Computed properties of Sc5Bi4S (Immm)

This crystal was built from Sc5As4Se (Immm) by replacing As by Bi, then replacing Se by S.

The geometry is from r2SCAN (VASP, 450 eV cutoff) under symmetry constraints. Values from PBEsol (VASP) and the machine-learned potential PET-MAD-S 1.6 follow a separate relaxation.

Computing times, on virtual CPUs of a shared Intel Xeon server
Method | k-points | One run
r2SCAN (VASP) | 8×8×8 | 4.1 min on 16 CPUs
PBEsol (VASP) | 8×8×8 | 3.8 min on 8 CPUs
PET-MAD-S 1.6 | n/a | under 1 s on 1 CPU
One run is the wall time to compute the 10-atom cell from scratch, at fixed geometry with those k-points, plus any analysis of its bands, orbitals and charges, which differs between methods.

The formation energy's elemental references include the S8 molecule. The density of states is a broadened average over interpolated bands, and can be 20% or more from the value at the Fermi level itself.

data_Sc5Bi4S
_symmetry_space_group_name_H-M 'Immm'
_symmetry_Int_Tables_number 71
_cell_length_a 4.101
_cell_length_b 5.911
_cell_length_c 20.876
_cell_angle_alpha 90
_cell_angle_beta 90
_cell_angle_gamma 90
loop_
_atom_site_label
_atom_site_fract_x
_atom_site_fract_y
_atom_site_fract_z
Sc1 0 0 0
Sc2 0 0 0.2037
Sc3 0 0 0.4141
Bi1 0.5 0 0.1003
Bi2 0 0.5 0.1929
S1 0 0.5 0

Property | r2SCAN | PBEsol | PET-MAD-S 1.6
Formation energy (eV/atom) | −1.041 | −0.921 | −1.071
Volume per atom (Å³) | 25.30 | 24.36 | 25.30
Bulk modulus (GPa) | n/a | n/a | 63
Density of states at E_F (states/eV per atom) | 0.30 | 0.33 | n/a

It has no band gap in r2SCAN, and the states at the Fermi level are mainly Sc d. GAM in the program VASP has no result, as it relaxes the crystal to another structure.

At 0 K, PET-MAD-S 1.6 finds it unstable, with imaginary vibration at the zone centre (down to 55i cm⁻¹).